Relaxed structures: RuIr

Films of RuIr with (11-20) faces were cut to different thicknesses. Each has the bulk's composition, and bare surfaces. Indices refer to the conventional cell of the ordered crystal (R-3m). On the cubic axes of the simpler crystal in which Ru and Ir aren't told apart, (11-20) is of the type {110}. The in-plane lattice was held at the bulk's, and all atoms relaxed.

RuIr (R-3m), relaxed in PW91 (SIESTA):
{"group": "R-3m", "cell": {"a": 2.714, "c": 13.312}, "sites": [["Ir", "3b", 0, 0, 0.5], ["Ru", "3a", 0, 0, 0]]}

The (11-20) surface of RuIr (R-3m), 4.1 Å film, relaxed in PBE (VASP):
6
Lattice="4.7068 -0.0052 0 -1.5586 4.4326 0 0 0 15.7094" pbc="T T F"
Ir 2.353 -0.003 6.605
Ru -0.779 2.216 6.624
Ru 0 0 7.855
Ir 1.574 2.214 7.855
Ir 2.353 -0.003 9.105
Ru -0.779 2.216 9.086

The (11-20) surface of RuIr (R-3m), 4.1 Å film, relaxed in PW91 (SIESTA):
6
Lattice="4.706 -0.0063 0 -1.5593 4.4347 0 0 0 15.7094" pbc="T T F"
Ir 2.353 -0.003 6.604
Ru -0.78 2.217 6.616
Ru 0 0 7.855
Ir 1.573 2.214 7.855
Ir 2.353 -0.003 9.105
Ru -0.78 2.217 9.093

The (11-20) surface of RuIr (R-3m), 5.4 Å film, relaxed in PBE (VASP):
8
Lattice="4.7068 -0.0052 0 -1.5586 4.4326 0 0 0 17.0641" pbc="T T F"
Ir 2.353 -0.003 6.673
Ru -0.779 2.216 6.687
Ir 1.574 2.214 7.665
Ru 0 0 7.756
Ru -0.779 2.216 9.309
Ir 2.353 -0.003 9.399
Ru 0 0 10.377
Ir 1.574 2.214 10.391

The (11-20) surface of RuIr (R-3m), 5.4 Å film, relaxed in PW91 (SIESTA):
8
Lattice="4.706 -0.0063 0 -1.5593 4.4347 0 0 0 17.0641" pbc="T T F"
Ir 2.353 -0.003 6.674
Ru -0.78 2.217 6.676
Ir 1.573 2.214 7.666
Ru 0 0 7.758
Ru -0.78 2.217 9.306
Ir 2.353 -0.003 9.398
Ru 0 0 10.389
Ir 1.573 2.214 10.39

The (11-20) surface of RuIr (R-3m), 6.8 Å film, relaxed in PBE (VASP):
10
Lattice="4.7068 -0.0052 0 -1.5586 4.4326 0 0 0 18.4189" pbc="T T F"
Ir 2.353 -0.003 6.629
Ru -0.779 2.216 6.63
Ru 0 0 7.801
Ir 1.574 2.214 7.768
Ir 2.353 -0.003 9.209
Ru -0.779 2.216 9.209
Ru 0 0 10.618
Ir 1.574 2.214 10.651
Ir 2.353 -0.003 11.79
Ru -0.779 2.216 11.789

The (11-20) surface of RuIr (R-3m), 6.8 Å film, relaxed in PW91 (SIESTA):
10
Lattice="4.706 -0.0063 0 -1.5593 4.4347 0 0 0 18.4189" pbc="T T F"
Ir 2.353 -0.003 6.631
Ru -0.78 2.217 6.624
Ru 0 0 7.803
Ir 1.573 2.214 7.77
Ir 2.353 -0.003 9.209
Ru -0.78 2.217 9.209
Ru 0 0 10.616
Ir 1.573 2.214 10.649
Ir 2.353 -0.003 11.788
Ru -0.78 2.217 11.795

The (11-20) surface of RuIr (R-3m), 8.1 Å film, relaxed in PBE (VASP):
12
Lattice="4.7068 -0.0052 0 -1.5586 4.4326 0 0 0 19.7736" pbc="T T F"
Ir 2.353 -0.003 6.614
Ru -0.779 2.216 6.648
Ru 0 0 7.808
Ir 1.574 2.214 7.845
Ir 2.353 -0.003 9.2
Ru -0.779 2.216 9.214
Ru 0 0 10.56
Ir 1.574 2.214 10.573
Ir 2.353 -0.003 11.929
Ru -0.779 2.216 11.966
Ru 0 0 13.125
Ir 1.574 2.214 13.16

The (11-20) surface of RuIr (R-3m), 8.1 Å film, relaxed in PW91 (SIESTA):
12
Lattice="4.706 -0.0063 0 -1.5593 4.4347 0 0 0 19.7736" pbc="T T F"
Ir 2.353 -0.003 6.619
Ru -0.78 2.217 6.643
Ru 0 0 7.803
Ir 1.573 2.214 7.839
Ir 2.353 -0.003 9.208
Ru -0.78 2.217 9.22
Ru 0 0 10.554
Ir 1.573 2.214 10.565
Ir 2.353 -0.003 11.934
Ru -0.78 2.217 11.97
Ru 0 0 13.131
Ir 1.573 2.214 13.154
